Relaxed structures: Cd4HgTe5

Shear strain was applied to Cd4HgTe5 between [11-20] and [0001]. The strain is the decrease of the right angle between them, in hundredths of a radian. Indices refer to the conventional cell of the ordered crystal (R3m). On the cubic axes of the simpler crystal in which Cd and Hg aren't told apart, [0001] is of the type <111> and [11-20] is of the type <110>. Only the atoms relaxed in the strained cells.

Cd4HgTe5 (R3m), relaxed in HSE06:
{"group": "R3m", "cell": {"a": 4.642, "c": 56.817}, "sites": [["Cd", "3a", 0, 0, 0.2], ["Cd", "3a", 0, 0, 0.3999], ["Cd", "3a", 0, 0, 0.6], ["Cd", "3a", 0, 0, 0.7999], ["Hg", "3a", 0, 0, 0], ["Te", "3a", 0, 0, 0.05], ["Te", "3a", 0, 0, 0.25], ["Te", "3a", 0, 0, 0.45], ["Te", "3a", 0, 0, 0.65], ["Te", "3a", 0, 0, 0.85]]}

Cd4HgTe5 (R3m), +1.5% shear strain between [11-20] and [0001], relaxed in r2SCAN:
10
Lattice="-2.3208 -0.0174 4.0198 -4.6417 -0.0348 0 2.179 -18.9041 -1.3399" pbc="T T T"
Cd -0.09 -11.355 0
Te -0.058 -8.515 0
Hg -0.005 -0.001 0
Cd -2.441 -15.159 1.34
Te -2.407 -12.315 1.34
Cd -2.355 -3.81 1.34
Te -2.322 -0.972 1.34
Te -4.758 -16.111 2.68
Cd -4.704 -7.608 2.68
Te -4.671 -4.767 2.68

Cd4HgTe5 (R3m), +1.5% shear strain between [11-20] and [0001], relaxed in PBEsol:
10
Lattice="-2.2975 -0.0172 3.9794 -4.595 -0.0345 0 2.1571 -18.7048 -1.3265" pbc="T T T"
Cd -0.09 -11.235 0
Te -0.058 -8.424 0
Hg -0.004 -0.002 0
Cd -2.417 -14.997 1.327
Te -2.383 -12.184 1.326
Cd -2.331 -3.771 1.326
Te -2.298 -0.963 1.326
Te -4.711 -15.941 2.653
Cd -4.657 -7.528 2.653
Te -4.624 -4.718 2.653

Cd4HgTe5 (R3m), +1.5% shear strain between [11-20] and [0001], relaxed in HSE06:
10
Lattice="-2.3208 -0.0174 4.0198 -4.6416 -0.0349 0 2.179 -18.9217 -1.3399" pbc="T T T"
Cd -0.09 -11.367 0
Te -0.058 -8.524 0
Hg -0.005 -0.002 0
Cd -2.442 -15.176 1.34
Te -2.408 -12.331 1.34
Cd -2.354 -3.808 1.34
Te -2.322 -0.965 1.34
Te -4.759 -16.134 2.68
Cd -4.703 -7.613 2.68
Te -4.671 -4.769 2.68

Cd4HgTe5 (R3m), +3% shear strain between [11-20] and [0001], relaxed in r2SCAN:
10
Lattice="-2.3208 -0.0348 4.0198 -4.6417 -0.0697 0 2.0372 -18.8867 -1.3399" pbc="T T T"
Cd -0.181 -11.355 0
Te -0.116 -8.515 0
Cd -2.562 -15.176 1.34
Te -2.493 -12.333 1.34
Cd -2.388 -3.827 1.34
Te -2.323 -0.989 1.34
Te -4.874 -16.146 2.68
Cd -4.766 -7.642 2.68
Te -4.701 -4.802 2.68
Hg -2.331 -0.036 4.019

Cd4HgTe5 (R3m), +3% shear strain between [11-20] and [0001], relaxed in PBEsol:
10
Lattice="-2.2975 -0.0345 3.9794 -4.595 -0.0689 0 2.0167 -18.6876 -1.3265" pbc="T T T"
Cd -0.179 -11.235 0
Te -0.115 -8.424 0
Hg -0.009 -0.003 0
Cd -2.537 -15.015 1.327
Te -2.468 -12.201 1.327
Cd -2.365 -3.789 1.326
Te -2.298 -0.98 1.326
Te -4.826 -15.975 2.653
Cd -4.719 -7.563 2.653
Te -4.653 -4.752 2.653

Cd4HgTe5 (R3m), +3% shear strain between [11-20] and [0001], relaxed in HSE06:
10
Lattice="-2.3208 -0.0349 4.0198 -4.6416 -0.0697 0 2.0371 -18.9042 -1.3399" pbc="T T T"
Cd -0.181 -11.367 0
Te -0.116 -8.523 0
Hg -0.01 -0.002 -0.001
Cd -2.563 -15.194 1.34
Te -2.494 -12.348 1.34
Cd -2.386 -3.825 1.34
Te -2.322 -0.982 1.34
Te -4.877 -16.169 2.68
Cd -4.765 -7.648 2.68
Te -4.699 -4.804 2.68

Cd4HgTe5 (R3m), +4.5% shear strain between [11-20] and [0001], relaxed in r2SCAN:
10
Lattice="-2.3208 -0.0522 4.0198 -4.6417 -0.1045 0 1.8953 -18.8693 -1.3399" pbc="T T T"
Cd -0.271 -11.355 0
Te -0.174 -8.515 0
Cd -2.682 -15.194 1.341
Te -2.58 -12.35 1.34
Cd -2.422 -3.845 1.34
Te -2.324 -1.007 1.339
Te -4.99 -16.181 2.681
Cd -4.828 -7.677 2.68
Te -4.73 -4.837 2.68
Hg -2.336 -0.053 4.019

Cd4HgTe5 (R3m), +4.5% shear strain between [11-20] and [0001], relaxed in PBEsol:
10
Lattice="-2.2975 -0.0517 3.9794 -4.595 -0.1034 0 1.8763 -18.6704 -1.3265" pbc="T T T"
Cd -0.269 -11.235 0
Te -0.173 -8.424 0
Cd -2.657 -15.032 1.327
Te -2.553 -12.218 1.327
Cd -2.398 -3.806 1.326
Te -2.298 -0.997 1.326
Te -4.942 -16.01 2.654
Cd -4.781 -7.597 2.653
Te -4.683 -4.786 2.653
Hg -2.31 -0.054 3.979

Cd4HgTe5 (R3m), +4.5% shear strain between [11-20] and [0001], relaxed in HSE06:
10
Lattice="-2.3208 -0.0523 4.0198 -4.6416 -0.1046 0 1.8953 -18.8868 -1.3399" pbc="T T T"
Cd -0.271 -11.367 0
Te -0.174 -8.523 0
Cd -2.685 -15.211 1.34
Te -2.581 -12.366 1.34
Cd -2.419 -3.843 1.339
Te -2.323 -0.999 1.34
Te -4.994 -16.204 2.681
Cd -4.827 -7.682 2.68
Te -4.728 -4.839 2.68
Hg -2.335 -0.055 4.019
